Relaxed structures: MgZnSe2

One point defect at a time was put into MgZnSe2: Mg-on-Zn antisite (site 2 of 3); Zn vacancy (site 3 of 3). The perfect cell has 24 atoms. Its lattice was held, and the atoms relaxed.

MgZnSe2 (Cm), relaxed in r2SCAN (our DFT code):
{"group": "Cm", "cell": {"a": 21.445, "b": 4.099, "c": 6.685, "beta": 90.01}, "sites": [["Mg", "2a", 0.2743, 0.5, 0.5003], ["Mg", "2a", 0.389, 0.5, 0.9995], ["Mg", "2a", 0.4477, 0, 0.5005], ["Se", "2a", 0.0603, 0.5, 0.6306], ["Se", "2a", 0.1109, 0, 0.1306], ["Se", "2a", 0.2177, 0, 0.6337], ["Se", "2a", 0.2736, 0.5, 0.1156], ["Se", "2a", 0.3877, 0.5, 0.6171], ["Se", "2a", 0.4501, 0, 0.1174], ["Zn", "2a", 0.0593, 0.5, 0.0005], ["Zn", "2a", 0.1113, 0, 0.5025], ["Zn", "2a", 0.2186, 0, 0.0018]]}

MgZnSe2 (started in Cm), relaxed in PBEsol (our DFT code) (doubtful: it relaxed to a cell whose proportions differ from the given one's by over 8%):
24
Lattice="0.0014 -4.0804 6.6475 -0.0014 -4.0804 -6.6475 10.7053 2.0402 0.0022" pbc="T T T"
Se 8.329 -2.04 -5.777
Mg 4.842 -4.08 -3.321
Mg 1.11 -2.041 -3.315
Zn 8.325 -2.04 -3.308
Se 2.412 -4.081 -2.55
Se 9.403 -4.08 -2.452
Se 9.403 0 -2.452
Se 6.062 -2.04 -2.427
Zn 6.033 -6.12 0.017
Mg 2.378 -4.08 0.004
Zn 9.425 -4.081 0.005
Zn 6.033 -2.04 0.017
Mg 2.378 0 0.004
Zn 9.425 0 0.005
Se 1.049 -6.121 0.774
Se 4.858 -4.08 0.758
Se 1.049 -2.04 0.774
Se 4.858 0 0.758
Se 8.331 -2.04 0.871
Mg 4.844 -4.08 3.327
Mg 1.112 -2.041 3.332
Zn 8.326 -2.04 3.339
Se 2.413 -4.081 4.097
Se 6.064 -2.04 4.22

MgZnSe2 (started in Cm), relaxed in SG4 (VASP):
24
Lattice="0.0015 -4.08 6.6379 -0.0015 -4.08 -6.6379 10.7019 2.04 0.0023" pbc="T T T"
Se 8.326 -2.04 -5.772
Mg 4.839 -4.08 -3.315
Mg 1.114 -2.04 -3.307
Zn 8.325 -2.04 -3.306
Se 2.412 -4.08 -2.543
Se 9.405 -4.08 -2.452
Se 9.405 0 -2.452
Se 6.058 -2.04 -2.429
Zn 6.026 -6.119 0.017
Mg 2.377 -4.08 0.01
Zn 9.422 -4.081 0.004
Zn 6.026 -2.039 0.017
Mg 2.377 0 0.01
Zn 9.422 0 0.004
Se 1.05 -6.12 0.775
Se 4.853 -4.079 0.758
Se 1.05 -2.04 0.775
Se 4.853 0.001 0.758
Se 8.327 -2.04 0.866
Mg 4.84 -4.08 3.323
Mg 1.115 -2.04 3.331
Zn 8.327 -2.04 3.332
Se 2.413 -4.08 4.095
Se 6.06 -2.04 4.209

A neutral Mg-on-Zn antisite (site 2 of 3) in MgZnSe2 (Cm), 24-atom cell, relaxed in r2SCAN (our DFT code):
24
Lattice="0.0008 -4.0994 6.6847 -0.0008 -4.0994 -6.6847 10.7226 2.0497 0.0013" pbc="T T T"
Se 8.346 -2.051 -5.835
Zn 8.347 -2.048 -3.356
Mg 4.824 -4.095 -3.341
Mg 1.12 -2.053 -3.329
Se 2.4 -4.103 -2.547
Se 9.433 -4.088 -2.462
Se 6.063 -2.049 -2.519
Se 9.434 -0.011 -2.459
Zn 6.028 -6.15 0.001
Mg 2.353 -4.116 0.003
Zn 9.467 -4.101 0.007
Mg 6.037 -2.049 0.024
Mg 2.368 0.015 -0.011
Zn 9.483 0.003 0.01
Se 1.063 -6.16 0.8
Se 4.805 -4.157 0.782
Se 1.092 -2.04 0.789
Se 4.809 0.058 0.786
Se 8.432 -2.047 0.914
Mg 4.827 -4.104 3.338
Mg 1.119 -2.047 3.346
Zn 8.36 -2.05 3.386
Se 2.4 -4.097 4.125
Se 6.057 -2.05 4.219

A neutral Mg-on-Zn antisite (site 2 of 3) in MgZnSe2 (Cm), 24-atom cell, relaxed in PBEsol (our DFT code) (doubtful: it relaxed to a cell whose proportions differ from the given one's by over 8%):
24
Lattice="0.0014 -4.0804 6.6475 -0.0014 -4.0804 -6.6475 10.7053 2.0402 0.0022" pbc="T T T"
Se 8.331 -2.042 -5.804
Mg 4.824 -4.076 -3.319
Mg 1.11 -2.045 -3.304
Zn 8.338 -2.039 -3.342
Se 2.402 -4.085 -2.536
Se 6.07 -2.039 -2.504
Se 9.406 -4.067 -2.445
Se 9.408 -0.012 -2.442
Zn 6.028 -6.121 0.001
Mg 2.345 -4.099 0.011
Zn 9.441 -4.083 0.007
Mg 6.035 -2.04 0.035
Mg 2.364 0.017 -0.007
Zn 9.458 0.005 0.01
Se 1.04 -6.134 0.792
Se 4.799 -4.148 0.769
Se 1.072 -2.029 0.777
Se 4.805 0.067 0.775
Se 8.429 -2.036 0.916
Mg 4.828 -4.084 3.321
Mg 1.107 -2.037 3.33
Zn 8.353 -2.041 3.369
Se 2.402 -4.077 4.094
Se 6.066 -2.041 4.199

A neutral Mg-on-Zn antisite (site 2 of 3) in MgZnSe2 (Cm), 24-atom cell, relaxed in SG4 (VASP):
24
Lattice="0.0015 -4.08 6.6379 -0.0015 -4.08 -6.6379 10.7019 2.04 0.0023" pbc="T T T"
Se 8.328 -2.042 -5.798
Mg 4.821 -4.074 -3.312
Mg 1.113 -2.045 -3.297
Zn 8.336 -2.039 -3.337
Se 2.402 -4.085 -2.531
Se 6.066 -2.039 -2.498
Se 9.407 -4.067 -2.445
Se 9.408 -0.012 -2.442
Zn 6.023 -6.121 0
Mg 2.344 -4.099 0.015
Zn 9.438 -4.083 0.006
Mg 6.03 -2.039 0.039
Mg 2.364 0.017 -0.005
Zn 9.456 0.004 0.009
Se 1.042 -6.134 0.791
Se 4.795 -4.146 0.768
Se 1.074 -2.028 0.776
Se 4.801 0.066 0.775
Se 8.424 -2.036 0.911
Mg 4.825 -4.085 3.317
Mg 1.11 -2.036 3.327
Zn 8.351 -2.04 3.363
Se 2.403 -4.077 4.088
Se 6.061 -2.041 4.188

A neutral Zn vacancy (site 3 of 3) in MgZnSe2 (Cm), 24-atom cell, spin-polarized, relaxed in r2SCAN (our DFT code):
23
Lattice="0.0008 -4.0994 6.6847 -0.0008 -4.0994 -6.6847 10.7226 2.0497 0.0013" pbc="T T T"
Se 8.31 -2.048 -5.846
Mg 4.875 -4.027 -3.353
Mg 1.079 -2.046 -3.313
Se 2.411 -4.088 -2.567
Se 6.249 -2.049 -2.507
Se 9.416 -4.206 -2.397
Se 9.384 0.099 -2.392
Zn 6.044 -2.043 -0.08
Zn 6.017 -6.147 -0.024
Mg 2.38 -4.095 -0.007
Mg 2.374 -0.007 -0.007
Zn 9.442 -4.109 0.056
Zn 9.44 0.01 0.063
Se 4.861 -4.086 0.74
Se 4.857 -0.005 0.746
Se 1.07 -6.147 0.799
Se 1.065 -2.055 0.81
Se 8.329 -2.051 0.889
Mg 4.903 -4.162 3.324
Mg 1.125 -2.069 3.381
Zn 8.262 -2.043 3.361
Se 2.45 -4.127 4.118
Se 5.989 -2.04 4.207

A neutral Zn vacancy (site 3 of 3) in MgZnSe2 (Cm), 24-atom cell, spin-polarized, relaxed in PBEsol (our DFT code) (doubtful: it relaxed to a cell whose proportions differ from the given one's by over 8%):
23
Lattice="0.0014 -4.0804 6.6475 -0.0014 -4.0804 -6.6475 10.7053 2.0402 0.0022" pbc="T T T"
Se 8.32 -2.04 -5.728
Mg 4.901 -3.998 -3.318
Mg 1.021 -2.051 -3.293
Se 2.424 -4.065 -2.574
Se 6.302 -2.028 -2.453
Se 9.322 -4.081 -2.435
Se 9.283 -0.019 -2.427
Zn 6.075 -6.116 0.003
Mg 2.377 -4.076 -0.008
Zn 9.396 -4.13 0
Zn 6.061 -2.035 -0.04
Mg 2.368 -0.005 -0.002
Zn 9.395 0.043 0.009
Se 4.873 -4.074 0.74
Se 4.871 0.005 0.739
Se 1.035 -6.117 0.77
Se 1.031 -2.046 0.783
Se 8.343 -2.044 0.892
Mg 4.899 -4.143 3.332
Mg 1.072 -2.044 3.364
Zn 8.318 -2.041 3.373
Se 2.422 -4.109 4.079
Se 6.029 -2.03 4.204
